Crystal record: Au2Al2SeS3 (Cm)

This crystal was modelled from AuGaSe2 (I-42m) by replacing 75% of the Se by S in an ordered pattern, then replacing Ga by Al.

We optimised the atoms and lattice with plane-wave HSE06 in our DFT code, keeping the symmetry. We then ran SCAN (GPAW) and TASK (GPAW) on the result. For comparison we relaxed it with r2SCAN (our DFT code).

Computing times, on virtual CPUs of a shared AMD EPYC server
Method | k-points | One run
HSE06 (our DFT code) | 4×4×4 | 81 s on 2 CPUs
r2SCAN (our DFT code) | 5×5×5 | 85 s on 1 CPU
SCAN (GPAW) | 5×5×5 | not given
TASK (GPAW) | 5×5×5 | not given
DD-PBE0 (VASP) | 3×3×3 | not given
One run is the wall time to compute the 8-atom cell from scratch, at fixed geometry with those k-points, plus any analysis of its bands, orbitals and charges, which differs between methods. One run of DD-PBE0 (VASP) leaves out the run for its permittivity. Semilocal runs correct the energies, forces and stresses of HSE06 (our DFT code) for a coarse k-mesh, and a single run's time leaves them out.

The formation energy's elemental references include the S8 molecule. TASK is a meta-GGA for band gaps, whose exchange depends strongly on the kinetic energy density, with LDA correlation.

Property | HSE06 | r2SCAN | SCAN | TASK
Band gap (eV) | 3.02 | 2.40 | 2.28 | 2.77
Formation energy (eV/atom) | −0.687 | −0.701 | n/a | n/a
Volume per atom (Å³) | 24.50 | 24.09 | n/a | n/a
Harmonic-mean electron mass (m_e) | n/a | 0.493 | n/a | 0.494
Highest TO phonon at Γ (cm⁻¹) | 427 | 420 | n/a | n/a

The machine-learned potential PET-MAD-S 1.6+D3(BJ) has no result, as it relaxes the parent to another structure.

At 0 K, HSE06 finds no imaginary vibration at the zone centre.

The crystal is monoclinic, Cm (No. 8), with a = 7.678 Å, b = 7.692 Å, c = 7.661 Å, β = 119.9°. Its sites are Al 4b (0.497, 0.253, 0.495); S 4b (0.148, 0.292, 0.298), 2a (0.139, 0, 0.689); Se 2a (0.560, 0, 0.719); Au 2a (0.898, 0, 0.782), 2a (0.113, 0, 0.224). Al has 3 S at 2.32 to 2.35 and 1 Se at 2.48 Å.